Relaxed structures: Al4P3As

In strained Al4P3As, one As atom in 4 was replaced by C or Te. All runs used one cell of 32 atoms, in which the atoms and the lattice normal to the strained plane relaxed.

C substituting for As in Al4P3As (Amm2), under -1.2% of biaxial strain in the (001) plane, 1 in 4, relaxed in LDA (GPAW):
{"group": "Cmm2", "cell": {"a": 7.675, "b": 15.35, "c": 10.779}, "sites": [["Al", "4c", 0.25, 0.25, 0.0125], ["Al", "4c", 0.25, 0.25, 0.4991], ["Al", "4d", 0.21, 0.5, 0.4809], ["Al", "4d", 0.2494, 0, 0.0018], ["Al", "4e", 0, 0.1189, 0.7395], ["Al", "4e", 0, 0.1284, 0.2492], ["Al", "4e", 0, 0.3765, 0.7469], ["Al", "4e", 0, 0.394, 0.2715], ["As", "2a", 0, 0, 0.3797], ["As", "4e", 0, 0.2463, 0.874], ["C", "2b", 0, 0.5, 0.3751], ["P", "2a", 0, 0, 0.8751], ["P", "2b", 0, 0.5, 0.8754], ["P", "4e", 0, 0.2555, 0.3728], ["P", "8f", 0.2418, 0.3773, 0.1322], ["P", "8f", 0.2459, 0.3787, 0.6173]]}

Te substituting for As in Al4P3As (Amm2), under -1.2% of biaxial strain in the (001) plane, 1 in 4, relaxed in LDA (GPAW):
{"group": "Cmm2", "cell": {"a": 7.675, "b": 15.35, "c": 11.16}, "sites": [["Al", "4c", 0.25, 0.25, 0.0033], ["Al", "4c", 0.25, 0.25, 0.4995], ["Al", "4d", 0.2291, 0, 0.517], ["Al", "4d", 0.2498, 0, 0.9981], ["Al", "4e", 0, 0.1235, 0.7501], ["Al", "4e", 0, 0.1282, 0.2477], ["Al", "4e", 0, 0.3617, 0.2357], ["Al", "4e", 0, 0.3779, 0.7486], ["As", "2a", 0, 0, 0.3723], ["As", "4e", 0, 0.2511, 0.875], ["P", "2a", 0, 0, 0.8748], ["P", "2b", 0, 0.5, 0.8753], ["P", "4e", 0, 0.2491, 0.3763], ["P", "8f", 0.2465, 0.1246, 0.1229], ["P", "8f", 0.2494, 0.1273, 0.6272], ["Te", "2b", 0, 0.5, 0.3748]]}
